Monoclinic Ag2Sb2TeSe from first principles

Ag2Sb2TeSe was derived from AgSbS (Pnma) by replacing S by Te, then making a 2 + 2 superlattice of Te and Se (010) planes (on the ordered crystal's own axes).

We optimised the atoms and lattice with plane-wave r2SCAN in VASP, keeping the symmetry. We then ran the hybrid HSE06 (VASP) on the result. For comparison we relaxed it with PBEsol (VASP) and the machine-learned potential PET-OMat-S.

Computing times, on virtual CPUs of a shared Intel Xeon server
Method | k-points | One run
r2SCAN (VASP) | 5×4×3 | 5.5 min on 16 CPUs
PBEsol (VASP) | 5×4×3 | 3.6 min on 8 CPUs
MS-PBEl (VASP) | 5×4×3 | 4.1 min on 16 CPUs
HSE06 (VASP) | 6×4×4 | 3 h on 16 CPUs
PET-OMat-S | n/a | under 1 s on 1 CPU
One run is the wall time to compute the 24-atom cell from scratch, at fixed geometry with those k-points, plus any analysis of its bands, orbitals and charges, which differs between methods. HSE06 (VASP) takes its exact exchange from every second k-point along each axis.

Spin-orbit coupling is left out of the properties listed below, though the crystal holds Sb and Te. The density of states is a broadened average over interpolated bands, and can be 20% or more from the value at the Fermi level itself.

Property | Method and value
Band gap (eV) | r2SCAN gives 0.09, HSE06 gives 0.46, PBEsol gives 0.00
Formation energy (eV/atom) | r2SCAN gives −0.094, PBEsol gives −0.010, PET-OMat-S gives −0.077
Volume per atom (Å³) | r2SCAN gives 31.32, PBEsol gives 30.20, PET-OMat-S gives 31.99
Bulk modulus (GPa) | PET-OMat-S gives 33
Density of states within 0.4 eV of E_F (states/eV per atom) | PBEsol gives 0.14

The r2SCAN gap is so narrow that the bands may be crossed or inverted.

At 0 K, PET-OMat-S finds no imaginary vibration in a supercell of 48 atoms.

data_Ag2Sb2TeSe
_symmetry_space_group_name_H-M 'P21/c'
_symmetry_Int_Tables_number 14
_cell_length_a 8.866
_cell_length_b 6.464
_cell_length_c 13.115
_cell_angle_alpha 90
_cell_angle_beta 90.03
_cell_angle_gamma 90
loop_
_atom_site_label
_atom_site_fract_x
_atom_site_fract_y
_atom_site_fract_z
Se1 0.618 0.1779 0.1629
Te1 0.1295 0.1722 0.1677
Ag1 0.6167 0.4235 0.3259
Ag2 0.1363 0.4514 0.3295
Sb1 0.377 0.6474 0.0144
Sb2 0.1268 0.1376 0.4774